Relaxed structures: Y3CuAl3Si2

In Y3CuAl3Si2, one Al atom in 9 was replaced by Ga, Cd or Sn. All runs used one cell of 27 atoms, in which the atoms and the lattice relaxed.

Y3CuAl3Si2 (P31m), relaxed in r2SCAN:
{"group": "P31m", "cell": {"a": 6.91, "c": 4.168}, "sites": [["Al", "3c", 0, 0.7647, 0.4995], ["Cu", "1a", 0, 0, 0.9999], ["Si", "2b", "1/3", "2/3", 0.5005], ["Y", "3c", 0, 0.406, 0.0001]]}

Y3CuAl3Si2 (P31m), relaxed in PBEsol:
{"group": "P31m", "cell": {"a": 6.859, "c": 4.129}, "sites": [["Al", "3c", 0, 0.7631, 0.4997], ["Cu", "1a", 0, 0, 0.0001], ["Si", "2b", "1/3", "2/3", 0.5004], ["Y", "3c", 0, 0.4066, 0]]}

Ga substituting for Al in Y3CuAl3Si2 (P31m), 1 in 9, relaxed in r2SCAN:
27
Lattice="6.9289 0 4.1655 -3.4646 5.9669 4.1658 -3.4646 -5.9669 4.1658" pbc="T T T"
Al 0.811 -1.41 2.084
Al -1.628 0 2.081
Al 0.811 1.41 2.084
Y -1.413 -2.425 4.158
Cu 0.002 0 4.168
Y 2.809 0 4.158
Y -1.413 2.425 4.158
Si -3.461 -1.993 6.248
Si 3.462 -1.996 6.247
Al 0.811 -1.409 6.246
Al -1.635 0 6.241
Al 0.811 1.409 6.246
Si -3.461 1.993 6.248
Si 3.462 1.996 6.247
Si -0.028 -3.947 6.258
Si -0.028 3.947 6.258
Y 2.05 -3.557 8.327
Y -1.417 -2.404 8.345
Cu -6.896 0 8.344
Y -4.107 0 8.343
Cu 0.027 0 8.315
Y 2.816 0 8.33
Y -1.417 2.404 8.345
Y 2.05 3.557 8.327
Al 0.834 -1.398 10.411
Ga -1.619 0 10.418
Al 0.834 1.398 10.411

Ga substituting for Al in Y3CuAl3Si2 (P31m), 1 in 9, relaxed in PBEsol:
27
Lattice="6.8735 0 4.1273 -3.4369 5.9228 4.1275 -3.4369 -5.9228 4.1275" pbc="T T T"
Al 0.811 -1.407 2.065
Al -1.627 0 2.064
Al 0.811 1.407 2.065
Y -1.402 -2.412 4.121
Cu 0.002 0 4.13
Y 2.792 0 4.122
Y -1.402 2.412 4.121
Si -0.023 -3.925 6.199
Si -3.433 -1.977 6.19
Si 3.434 -1.981 6.19
Al 0.812 -1.407 6.189
Al -1.631 0 6.183
Al 0.812 1.407 6.189
Si -3.433 1.977 6.19
Si 3.434 1.981 6.19
Si -0.023 3.925 6.199
Cu 0.021 0 8.243
Y 2.032 -3.527 8.251
Y -1.406 -2.391 8.267
Cu -6.845 0 8.265
Y -4.069 0 8.262
Y 2.796 0 8.254
Y -1.406 2.391 8.267
Y 2.032 3.527 8.251
Al 0.829 -1.396 10.315
Ga -1.626 0 10.323
Al 0.829 1.396 10.315

Cd substituting for Al in Y3CuAl3Si2 (P31m), 1 in 9, relaxed in r2SCAN:
27
Lattice="6.9405 0 4.1857 -3.4704 5.9875 4.1859 -3.4704 -5.9875 4.1859" pbc="T T T"
Cu 0.052 0 0.046
Al 0.813 -1.414 2.093
Al -1.626 0 2.066
Al 0.813 1.414 2.093
Y -1.417 -2.424 4.169
Cu -0.005 0 4.187
Y 2.804 0 4.181
Y -1.417 2.424 4.169
Si -0.042 -3.93 6.284
Si -3.467 -1.992 6.284
Si 3.456 -2.008 6.272
Al 0.813 -1.413 6.27
Al -1.628 0 6.291
Al 0.813 1.413 6.27
Si -3.467 1.992 6.284
Si 3.456 2.008 6.272
Si -0.042 3.93 6.284
Cu 0.064 0 8.326
Y 2.053 -3.53 8.398
Y -1.422 -2.433 8.364
Y -4.11 0 8.383
Y 2.848 0 8.364
Y -1.422 2.433 8.364
Y 2.053 3.53 8.398
Al 0.852 -1.392 10.469
Cd -1.683 0 10.476
Al 0.852 1.392 10.469

Cd substituting for Al in Y3CuAl3Si2 (P31m), 1 in 9, relaxed in PBEsol:
27
Lattice="6.8846 0 4.1467 -3.4426 5.94 4.1472 -3.4426 -5.94 4.1472" pbc="T T T"
Cu 0.049 0 0.044
Al -1.626 0 2.048
Al 0.813 -1.413 2.074
Al 0.813 1.413 2.074
Y -1.407 -2.41 4.131
Cu -0.006 0 4.148
Y 2.787 0 4.143
Y -1.407 2.41 4.131
Si -0.039 -3.904 6.225
Si -3.437 -1.976 6.226
Si 3.429 -1.991 6.214
Al 0.815 -1.41 6.212
Al -1.626 0 6.232
Al 0.815 1.41 6.212
Si -3.437 1.976 6.226
Si 3.429 1.991 6.214
Si -0.039 3.904 6.225
Y 2.033 -3.499 8.317
Y -1.412 -2.417 8.288
Y -4.072 0 8.304
Cu 0.06 0 8.251
Y 2.828 0 8.287
Y -1.412 2.417 8.288
Y 2.033 3.499 8.317
Al 0.842 -1.392 10.371
Cd -1.677 0 10.379
Al 0.842 1.392 10.371

Sn substituting for Al in Y3CuAl3Si2 (P31m), 1 in 9, relaxed in r2SCAN:
27
Lattice="7.0183 0 4.166 -3.5094 5.9799 4.1664 -3.5094 -5.9799 4.1664" pbc="T T T"
Al 0.807 -1.418 2.091
Al -1.652 0 2.07
Al 0.807 1.418 2.091
Y -1.442 -2.416 4.143
Y -1.442 2.416 4.143
Cu -0.013 0 4.171
Y 2.796 0 4.167
Si 3.513 -2.003 6.234
Al 0.816 -1.41 6.242
Al -1.659 0 6.246
Al 0.816 1.41 6.242
Si 3.513 2.003 6.234
Si -0.099 -3.882 6.263
Si -3.494 -1.994 6.254
Si -3.494 1.994 6.254
Si -0.099 3.882 6.263
Y 2.078 -3.553 8.331
Y -4.181 0 8.343
Cu 0.116 0 8.282
Y 2.873 0 8.32
Y 2.078 3.553 8.331
Y -1.445 -2.4 8.357
Cu -6.927 0 8.384
Y -1.445 2.4 8.357
Al 0.907 -1.423 10.411
Sn -1.661 0 10.433
Al 0.907 1.423 10.411

Sn substituting for Al in Y3CuAl3Si2 (P31m), 1 in 9, relaxed in PBEsol:
27
Lattice="6.9629 0 4.1258 -3.4818 5.9347 4.1263 -3.4818 -5.9347 4.1263" pbc="T T T"
Al -1.653 0 2.048
Al 0.805 -1.416 2.072
Al 0.805 1.416 2.072
Y -1.432 -2.402 4.103
Cu -0.014 0 4.13
Y 2.777 0 4.127
Y -1.432 2.402 4.103
Si -0.096 -3.859 6.202
Si -3.463 -1.98 6.193
Si 3.482 -1.987 6.174
Al 0.823 -1.407 6.181
Al -1.652 0 6.189
Al 0.823 1.407 6.181
Si -3.463 1.98 6.193
Si 3.482 1.987 6.174
Si -0.096 3.859 6.202
Y 2.059 -3.523 8.25
Cu 0.11 0 8.207
Y 2.856 0 8.243
Y 2.059 3.523 8.25
Y -1.435 -2.384 8.277
Cu -6.877 0 8.299
Y -4.144 0 8.26
Y -1.435 2.384 8.277
Al 0.901 -1.419 10.311
Sn -1.663 0 10.333
Al 0.901 1.419 10.311
